Relaxed structures: LaYO3

In LaYO3, one La atom in 6 was replaced by Sc or Ba. All runs used one cell of 30 atoms, in which the atoms and the lattice relaxed.

LaYO3 (P-3m1), relaxed in PBE (GPAW):
{"group": "P-3m1", "cell": {"a": 3.815, "c": 12.024}, "sites": [["La", "2d", "1/3", "2/3", 0.6321], ["O", "1a", 0, 0, 0], ["O", "1b", 0, 0, 0.5], ["O", "2d", "1/3", "2/3", 0.3074], ["O", "2d", "1/3", "2/3", 0.838], ["Y", "2d", "1/3", "2/3", 0.1166]]}

Sc substituting for La in LaYO3 (P-3m1), 1 in 6, relaxed in PBE (GPAW):
{"group": "P31m", "cell": {"a": 6.54, "c": 12.117}, "sites": [["La", "2b", "1/3", "2/3", 0.6275], ["La", "3c", 0, 0.3328, 0.3727], ["O", "1a", 0, 0, 0.3079], ["O", "1a", 0, 0, 0.8427], ["O", "2b", "1/3", "2/3", 0.3054], ["O", "2b", "1/3", "2/3", 0.8289], ["O", "3c", 0, 0.3044, 0.6897], ["O", "3c", 0, 0.33, 0.1596], ["O", "3c", 0, 0.6384, 0.4976], ["O", "3c", 0, 0.6541, 0.9943], ["Sc", "1a", 0, 0, 0.6754], ["Y", "1a", 0, 0, 0.1196], ["Y", "2b", "1/3", "2/3", 0.1187], ["Y", "3c", 0, 0.3414, 0.8838]]}

Ba substituting for La in LaYO3 (P-3m1), 1 in 6, spin-polarized, relaxed in PBE (GPAW):
{"group": "P31m", "cell": {"a": 6.686, "c": 12.126}, "sites": [["Ba", "1a", 0, 0, 0.3976], ["La", "2b", "1/3", "2/3", 0.3661], ["La", "3c", 0, 0.6596, 0.6372], ["O", "1a", 0, 0, 0.0889], ["O", "1a", 0, 0, 0.6823], ["O", "2b", "1/3", "2/3", 0.1611], ["O", "2b", "1/3", "2/3", 0.703], ["O", "3c", 0, 0.3688, 0.5086], ["O", "3c", 0, 0.3902, 0.9952], ["O", "3c", 0, 0.6653, 0.3008], ["O", "3c", 0, 0.682, 0.8429], ["Y", "1a", 0, 0, 0.8894], ["Y", "2b", "1/3", "2/3", 0.8877], ["Y", "3c", 0, 0.6546, 0.1173]]}
